V3SiGe5 (C2)

V3SiGe5 was built from VSi2 (P6222) by replacing 83.3% of the Si by Ge in an ordered pattern.

VASP relaxed the cell in r2SCAN, with PBE PAW potentials (Si, V_sv, Ge_d), a 500 eV cutoff, Gaussian smearing of 0.1 eV. A copy was also relaxed with PBEsol (GPAW) and the machine-learned potential PET-MAD-S 1.6.

Computing times, on virtual CPUs of a shared Intel Xeon server
Method | k-points | One run
r2SCAN (VASP) | 9×9×5 | not given
r2SCAN (GPAW) | 9×9×5 | 3.2 min on 8 CPUs
PBEsol (GPAW) | 9×9×5 | 2.2 min on 4 CPUs
OFR2 (VASP) | 9×9×5 | not given
PET-MAD-S 1.6 | n/a | under 1 s on 1 CPU
One run is the wall time to compute the 9-atom cell from scratch, at fixed geometry with those k-points, plus any analysis of its bands, orbitals and charges, which differs between methods.

The density of states is a broadened average over interpolated bands, and can be 20% or more from the value at the Fermi level itself.

data_V3SiGe5
_symmetry_space_group_name_H-M 'C2'
_symmetry_Int_Tables_number 5
_cell_length_a 4.735
_cell_length_b 8.209
_cell_length_c 6.525
_cell_angle_alpha 90
_cell_angle_beta 90.01
_cell_angle_gamma 90
loop_
_atom_site_label
_atom_site_fract_x
_atom_site_fract_y
_atom_site_fract_z
Ge1 0.2513 0.4172 0.6652
Ge2 0 0.8344 0
Ge3 0.2456 0.0849 0.6711
Si1 0 0.1639 0
V1 0.2465 0.249 0.3298
V2 0 0.4996 0

Method | Formation energy (eV/atom) | Volume per atom (Å³) | Bulk modulus (GPa) | Density of states within 0.4 eV of E_F (states/eV per atom)
r2SCAN | −0.170 | 14.09 | n/a | 0.48
PBEsol | −0.314 | 14.00 | n/a | 0.52
PET-MAD-S 1.6 | −0.161 | 13.97 | 145 | n/a

It has no band gap in r2SCAN, and the states at the Fermi level are mainly V d.

At 0 K, PET-MAD-S 1.6 finds no imaginary vibration in a supercell of 72 atoms. Its r2SCAN energy of mixing from VSi2 and VGe2 in the P6222 structure is +17 meV/atom.